Relaxed structures: RbYS2

One point defect at a time was put into RbYS2: S vacancy; Rb vacancy. The perfect cell has 28 atoms. Its lattice was held, and the atoms relaxed.

A neutral S vacancy in RbYS2 (R-3m), 28-atom cell, spin-polarized, relaxed in PBE (GPAW):
{"group": "R3", "cell": {"a": 10.784, "c": 23.022}, "sites": [["Rb", "3a", 0, 0, 0.4284], ["Rb", "9b", 0.0474, 0.8106, 0.0957], ["Rb", "9b", 0.1434, 0.4286, 0.4286], ["S", "3a", 0, 0, 0.6591], ["S", "9b", 0.0469, 0.8114, 0.3248], ["S", "9b", 0.0484, 0.8091, 0.8645], ["S", "9b", 0.1422, 0.4277, 0.1979], ["S", "9b", 0.1437, 0.4287, 0.6592], ["Y", "3a", 0, 0, 0.9279], ["Y", "9b", 0.0464, 0.8088, 0.5949], ["Y", "9b", 0.1384, 0.4232, 0.93]]}

A neutral Rb vacancy in RbYS2 (R-3m), 28-atom cell, relaxed in PBE (GPAW):
{"group": "R-3", "cell": {"a": 10.784, "c": 23.022}, "sites": [["Rb", "18f", 0.0569, 0.8059, 0.6667], ["S", "6c", 0, 0, 0.2316], ["S", "18f", 0.0472, 0.8089, 0.8955], ["S", "18f", 0.0484, 0.8107, 0.436], ["Y", "3b", 0, 0, 0.5], ["Y", "18f", 0.0468, 0.8099, 0.1663]]}
